LiYFeF6 (Cc)

The starting structure is that of LiCaCoF6 (P-31c), with Co replaced by Fe, and Ca replaced by Y.

Method
VASP relaxed the atoms and the lattice in PBE+U, with PBE PAW potentials (Li_sv, F, Fe_pv, Y_sv), a 520 eV cutoff, Gaussian smearing of 0.05 eV, U = 5.3 eV on Fe d and 5×5×2 k-points along the computed cell's own vectors. r2SCAN was run once at that geometry, with no U, from the same starting spins. The spins are collinear and spin–orbit coupling is left out, so no moment has an orbital part. An atom's moment is the part within a sphere round it, so the atoms' moments needn't add up to the cell's. In a test, such moments on V to Ni lay typically 0.2 to 0.4 μB from measured ordered moments. In a test, a search of spin orders like the one below ended with antiparallel spins for three in four known antiferromagnets, and with parallel ones for seven in eight ferromagnets.

Computing times, on virtual CPUs of a shared Intel Xeon server
Method | k-points | Work | Runs | Total CPU time
PBE+U (VASP) | 5×5×2 | 1 cell of 18 atoms, relaxed | 10 | 13 h
r2SCAN (VASP) | 5×5×2 | 1 cell of 18 atoms, fixed geometry | 1 | 2 h
A total includes any relaxation, mostly from another method's geometry, and further runs for band edges, spin states, other properties or references, whose cells and meshes can differ.

The PBE+U formation energy is against the pure elements, each relaxed by the same method but with no U on Fe. It includes the fitted corrections of Wang et al. (2021) that the Materials Project uses: −0.462 eV for each F and −2.256 eV for each Fe. In a test on known compounds, such values lay typically 0.05 eV per atom from measured enthalpies, and over 0.18 in one case of ten. It doesn't show whether the crystal is stable against other compounds.

Structure
The crystal is monoclinic, Cc (No. 9), with a = 5.269 Å, b = 9.054 Å, c = 9.833 Å, β = 90.2°. These and the sites are of the conventional cell, and the computed one has 18 atoms.

Element | Site | Position | Spin moment in PBE+U (μB) | Spin moment in r2SCAN (μB)
Li | 4a | 0.4967, 0.1692, 0.2508 | 0.00 | 0.00
F | 4a | 0.3384, 0.3313, 0.1331 | 0.02 | 0.03
F | 4a | 0.1630, 0.4972, 0.3665 | 0.02 | 0.04
F | 4a | 0.3339, 0.6720, 0.1357 | 0.02 | 0.04
F | 4a | 0.3405, 0.0054, 0.1331 | 0.02 | 0.03
F | 4a | 0.1770, 0.1659, 0.3691 | 0.02 | 0.03
F | 4a | 0.1654, 0.1724, 0.8679 | 0.02 | 0.02
Fe | 4a | 0.0028, 0.3333, 0.2509 | 3.78 | 3.70
Y | 4a | 0.0040, 0.0013, 0.0009 | 0.01 | 0.02

Results
Net spin moment of the 18-atom cell: PBE+U gives 8.00 μB, r2SCAN gives 8.00 μB
Formation energy: PBE+U gives −3.552 eV/atom
Volume: PBE+U gives 13.03 Å³ per atom

In PBE+U the state given has parallel spins, and a gap at the computed k-points. Its spins started with sizes of 5 μB on Fe. The crystal was first relaxed from a start with parallel spins, and one other pattern of signs was then tried at that geometry. The first state was taken further. The other had antiparallel spins that cancel, and lay 2 meV per atom of Fe above it. So small a difference leaves the true order open. While the symmetry was kept, the lowest of these states had partly filled d levels and no gap. So it was relaxed again with no symmetry, which lets the d orbitals fill otherwise. That lowered it by 128 meV per atom, and gave the structure and values here. The orders weren't compared again. Any distortions of under 0.02 Å were then averaged out. The crystal started in the space group P-31c and ended in Cc. That change may belong to this one state at 0 K, and need not be seen in a sample.